Relaxed structures: HfSiO4

One point defect at a time was put into HfSiO4: O vacancy (next to 2 Si); Si vacancy. The perfect cell has 24 atoms. Its lattice was held, and the atoms relaxed.

HfSiO4 (Cmmm), relaxed in PBE (GPAW):
{"group": "Cmmm", "cell": {"a": 6.405, "b": 6.589, "c": 2.983}, "sites": [["Hf", "2a", 0, 0, 0], ["O", "4h", 0.2209, 0, 0.5], ["O", "4i", 0, 0.3216, 0], ["Si", "2c", 0, 0.5, 0.5]]}

A neutral O vacancy (next to 2 Si) in HfSiO4 (Cmmm), 24-atom cell, relaxed in PBE (GPAW):
{"group": "Imm2", "cell": {"a": 6.405, "b": 11.932, "c": 6.589}, "sites": [["Hf", "2a", 0, 0, 0.0028], ["Hf", "2b", 0, 0.5, 0.9455], ["Hf", "4d", 0, 0.2429, 0.0123], ["O", "2a", 0, 0, 0.3245], ["O", "2a", 0, 0, 0.6815], ["O", "2b", 0, 0.5, 0.651], ["O", "4d", 0, 0.2328, 0.3297], ["O", "4d", 0, 0.2416, 0.69], ["O", "8e", 0.2172, 0.3777, 0.0122], ["O", "8e", 0.2449, 0.1234, 0.9793], ["Si", "4d", 0, 0.1164, 0.507], ["Si", "4d", 0, 0.347, 0.5147]]}

A neutral Si vacancy in HfSiO4 (Cmmm), 24-atom cell, spin-polarized, relaxed in PBE (GPAW):
{"group": "Immm", "cell": {"a": 6.405, "b": 6.589, "c": 11.932}, "sites": [["Hf", "4i", 0, 0, 0.1258], ["Hf", "4i", 0, 0, 0.3799], ["O", "4e", 0.2158, 0, 0], ["O", "4f", 0.2115, 0, 0.5], ["O", "8l", 0, 0.3025, 0.1673], ["O", "8l", 0, 0.3237, 0.3847], ["O", "8m", 0.2277, 0, 0.2475], ["Si", "2b", 0, 0.5, 0.5], ["Si", "4j", 0, 0.5, 0.2649]]}
